Relaxed structures: Hg6SeTe5

Shear strain was applied to Hg6SeTe5 between [1-100] and [0001]. The strain is the decrease of the right angle between them, in hundredths of a radian. Indices refer to the conventional cell of the ordered crystal (P3m1). On the cubic axes of the simpler crystal in which Se and Te aren't told apart, [0001] is of the type <111> and [1-100] is of the type <211>. Only the atoms relaxed in the strained cells.

Hg6SeTe5 (P3m1), relaxed in PBEsol (VASP):
{"group": "P3m1", "cell": {"a": 4.567, "c": 22.35}, "sites": [["Hg", "1a", 0, 0, 0.3346], ["Hg", "1a", 0, 0, 0.8263], ["Hg", "1b", "1/3", "2/3", 0.5042], ["Hg", "1b", "1/3", "2/3", 0.9952], ["Hg", "1c", "2/3", "1/3", 0.1649], ["Hg", "1c", "2/3", "1/3", 0.6744], ["Se", "1a", 0, 0, 0.7071], ["Te", "1a", 0, 0, 0.2087], ["Te", "1b", "1/3", "2/3", 0.3782], ["Te", "1b", "1/3", "2/3", 0.8696], ["Te", "1c", "2/3", "1/3", 0.0391], ["Te", "1c", "2/3", "1/3", 0.5476]]}

Hg6SeTe5 (P3m1), +1.2% shear strain between [1-100] and [0001], relaxed in PBEsol (VASP):
{"group": "Cm", "cell": {"a": 7.911, "b": 4.567, "c": 22.351, "beta": 90.69}, "sites": [["Hg", "2a", 0.1654, 0.5, 0.6743], ["Hg", "2a", 0.1661, 0.5, 0.1649], ["Hg", "2a", 0.3328, 0, 0.3346], ["Hg", "2a", 0.3329, 0, 0.8263], ["Hg", "2a", 0.4993, 0.5, 0.9952], ["Hg", "2a", 0.4998, 0.5, 0.5042], ["Se", "2a", 0.3333, 0, 0.7071], ["Te", "2a", 0.0007, 0, 0.3782], ["Te", "2a", 0.0008, 0, 0.8696], ["Te", "2a", 0.1673, 0.5, 0.0391], ["Te", "2a", 0.1677, 0.5, 0.5476], ["Te", "2a", 0.3341, 0, 0.2087]]}

Hg6SeTe5 (P3m1), +1.2% shear strain between [1-100] and [0001], relaxed in LDA (CP2K):
{"group": "Cm", "cell": {"a": 7.854, "b": 4.534, "c": 22.198, "beta": 90.69}, "sites": [["Hg", "2a", 0.1651, 0.5, 0.6752], ["Hg", "2a", 0.1661, 0.5, 0.1647], ["Hg", "2a", 0.3328, 0, 0.8256], ["Hg", "2a", 0.3328, 0, 0.3347], ["Hg", "2a", 0.4993, 0.5, 0.9948], ["Hg", "2a", 0.5, 0.5, 0.5046], ["Se", "2a", 0.333, 0, 0.7068], ["Te", "2a", 0.0007, 0, 0.8692], ["Te", "2a", 0.0008, 0, 0.3785], ["Te", "2a", 0.1673, 0.5, 0.0389], ["Te", "2a", 0.1679, 0.5, 0.5482], ["Te", "2a", 0.3341, 0, 0.2088]]}

Hg6SeTe5 (P3m1), +2.4% shear strain between [1-100] and [0001], relaxed in PBEsol (VASP):
{"group": "Cm", "cell": {"a": 7.911, "b": 4.567, "c": 22.352, "beta": 91.38}, "sites": [["Hg", "2a", 0.1641, 0.5, 0.6743], ["Hg", "2a", 0.1655, 0.5, 0.1649], ["Hg", "2a", 0.3322, 0, 0.3346], ["Hg", "2a", 0.3324, 0, 0.8263], ["Hg", "2a", 0.4986, 0.5, 0.9952], ["Hg", "2a", 0.4996, 0.5, 0.5042], ["Se", "2a", 0.3331, 0, 0.7071], ["Te", "2a", 0.0015, 0, 0.3782], ["Te", "2a", 0.0015, 0, 0.8696], ["Te", "2a", 0.1679, 0.5, 0.0391], ["Te", "2a", 0.1688, 0.5, 0.5476], ["Te", "2a", 0.3347, 0, 0.2087]]}

Hg6SeTe5 (P3m1), +2.4% shear strain between [1-100] and [0001], relaxed in LDA (CP2K):
{"group": "Cm", "cell": {"a": 7.854, "b": 4.534, "c": 22.199, "beta": 91.38}, "sites": [["Hg", "2a", 0, 0, 0.5046], ["Hg", "2a", 0.1636, 0.5, 0.6752], ["Hg", "2a", 0.1656, 0.5, 0.1647], ["Hg", "2a", 0.3323, 0, 0.8256], ["Hg", "2a", 0.3323, 0, 0.3347], ["Hg", "2a", 0.4986, 0.5, 0.9948], ["Se", "2a", 0.3326, 0, 0.7068], ["Te", "2a", 0.0014, 0, 0.8692], ["Te", "2a", 0.0016, 0, 0.3785], ["Te", "2a", 0.1679, 0.5, 0.0389], ["Te", "2a", 0.1692, 0.5, 0.5482], ["Te", "2a", 0.3349, 0, 0.2088]]}

Hg6SeTe5 (P3m1), +3.6% shear strain between [1-100] and [0001], relaxed in PBEsol (VASP):
{"group": "Cm", "cell": {"a": 7.912, "b": 4.567, "c": 22.354, "beta": 92.06}, "sites": [["Hg", "2a", 0.1628, 0.5, 0.6743], ["Hg", "2a", 0.1648, 0.5, 0.1649], ["Hg", "2a", 0.3316, 0, 0.3346], ["Hg", "2a", 0.332, 0, 0.8263], ["Hg", "2a", 0.498, 0.5, 0.9952], ["Hg", "2a", 0.4995, 0.5, 0.5042], ["Se", "2a", 0.3331, 0, 0.7071], ["Te", "2a", 0.0022, 0, 0.3782], ["Te", "2a", 0.0023, 0, 0.8696], ["Te", "2a", 0.1685, 0.5, 0.0391], ["Te", "2a", 0.1699, 0.5, 0.5476], ["Te", "2a", 0.3354, 0, 0.2087]]}

Hg6SeTe5 (P3m1), +3.6% shear strain between [1-100] and [0001], relaxed in LDA (CP2K):
{"group": "Cm", "cell": {"a": 7.855, "b": 4.534, "c": 22.201, "beta": 92.06}, "sites": [["Hg", "2a", 0.0001, 0, 0.5046], ["Hg", "2a", 0.1619, 0.5, 0.6752], ["Hg", "2a", 0.165, 0.5, 0.1647], ["Hg", "2a", 0.3318, 0, 0.8256], ["Hg", "2a", 0.3318, 0, 0.3347], ["Hg", "2a", 0.4979, 0.5, 0.9948], ["Se", "2a", 0.3322, 0, 0.7068], ["Te", "2a", 0.0022, 0, 0.8692], ["Te", "2a", 0.0024, 0, 0.3785], ["Te", "2a", 0.1685, 0.5, 0.0389], ["Te", "2a", 0.1704, 0.5, 0.5483], ["Te", "2a", 0.3356, 0, 0.2088]]}
